Relaxed structures: YMnO3

Biaxial strain was applied to YMnO3 in the (10-10) plane. Positive strain is tensile. The atoms and the rest of the lattice relaxed, so that the only stress is the imposed one.

YMnO3 (P63/mmc), spin-polarized, unstable to distortion according to a learned potential, relaxed in PBE (GPAW):
{"group": "P6_3/mmc", "cell": {"a": 3.603, "c": 11.335}, "sites": [["Mn", "2c", "1/3", "2/3", 0.25], ["O", "2b", 0, 0, 0.25], ["O", "4f", "1/3", "2/3", 0.0838], ["Y", "2a", 0, 0, 0]]}

YMnO3 (P63/mmc), -1% biaxial strain in the (10-10) plane, spin-polarized, relaxed in PBE (GPAW):
{"group": "Cmcm", "cell": {"a": 3.567, "b": 6.312, "c": 11.222}, "sites": [["Mn", "4c", 0, 0.3297, 0.75], ["O", "4c", 0, 0.0068, 0.75], ["O", "8f", 0, 0.3319, 0.5831], ["Y", "4a", 0, 0, 0]]}

YMnO3 (P63/mmc), +1% biaxial strain in the (10-10) plane, spin-polarized, relaxed in PBE (GPAW) (doubtful: the cells may differ in a second way, such as a distortion that only some of them made, so their differences needn't come from the stated change):
{"group": "Cmcm", "cell": {"a": 3.639, "b": 6.171, "c": 11.449}, "sites": [["Mn", "4c", 0, 0.3495, 0.75], ["O", "4c", 0, 0.0254, 0.25], ["O", "8f", 0, 0.3348, 0.5844], ["Y", "4a", 0, 0, 0]]}

YMnO3 (P63/mmc), +2% biaxial strain in the (10-10) plane, spin-polarized, relaxed in PBE (GPAW) (doubtful: the cells may differ in a second way, such as a distortion that only some of them made, so their differences needn't come from the stated change):
{"group": "Cmcm", "cell": {"a": 3.676, "b": 6.108, "c": 11.562}, "sites": [["Mn", "4c", 0, 0.3492, 0.75], ["O", "4c", 0, 0.0294, 0.25], ["O", "8f", 0, 0.3363, 0.585], ["Y", "4a", 0, 0, 0]]}

YMnO3 (P63/mmc), +2% biaxial strain in the (10-10) plane, other dimensions held, spin-polarized, relaxed in PBE (GPAW) (doubtful: the cells may differ in a second way, such as a distortion that only some of them made, so their differences needn't come from the stated change):
{"group": "Cmcm", "cell": {"a": 3.676, "b": 6.241, "c": 11.562}, "sites": [["Mn", "4c", 0, 0.3523, 0.75], ["O", "4c", 0, 0.032, 0.25], ["O", "8f", 0, 0.3346, 0.5846], ["Y", "4a", 0, 0, 0]]}
